Tetragonal Ti4MoRh3 from first principles

Ti4MoRh3 was derived from Ti4MoCo3 (P4/mmm) by replacing Co by Rh.

How was it computed?
The geometry is from r2SCAN (VASP, 450 eV cutoff) under symmetry constraints. Single-point runs followed with RPA@r2SCAN (VASP). Values from PBEsol (VASP) and the machine-learned potential PET-OMat-S follow a separate relaxation.

Computing times, on virtual CPUs of a shared Intel Xeon server
Method | k-points | One run
r2SCAN (VASP) | 13×13×3 | not given
r2SCAN (GPAW) | 13×13×3 | 4 min on 8 CPUs
PBEsol (VASP) | 13×13×3 | not given
TM (VASP) | 13×13×3 | not given
RPA@r2SCAN (VASP) | n/a | not given
PET-OMat-S | n/a | under 1 s on 1 CPU
One run is the wall time to compute the 8-atom cell from scratch, at fixed geometry with those k-points, plus any analysis of its bands, orbitals and charges, which differs between methods. The RPA's time for a cell covers about twenty starts of its program, on the primitive cell and several k-meshes, which count as one run.

The RPA's numerical error is about 5 meV per atom in a crystal with a clear gap and 15 in one without, or at times three times that, so it doesn't resolve smaller differences. The density of states is a broadened average over interpolated bands, and can be 20% or more from the value at the Fermi level itself.

Where are the atoms?
{"space_group": "P4/mmm (No. 123)", "abc_angstrom": [3.131, 3.131, 12.256], "angles": [90, 90, 90], "sites": [["Ti", "2g", 0, 0, 0.1226], ["Ti", "2g", 0, 0, 0.375], ["Rh", "1d", 0.5, 0.5, 0.5], ["Rh", "2h", 0.5, 0.5, 0.2574], ["Mo", "1c", 0.5, 0.5, 0]]}

What does the calculation predict?
Property | r2SCAN | PBEsol | RPA@r2SCAN | PET-OMat-S
Formation energy (eV/atom) | −0.688 | −0.641 | −0.622 | −0.634
Volume per atom (Å³) | 15.01 | 14.63 | n/a | 15.17
Bulk modulus (GPa) | n/a | n/a | n/a | 177
Density of states at E_F (states/eV per atom) | 0.83 | 0.88 | n/a | n/a

It has no band gap in r2SCAN, and the states at the Fermi level are mainly Ti d and Rh d.

What is known of its stability?
At 0 K, PET-OMat-S finds no imaginary vibration in a supercell of 32 atoms.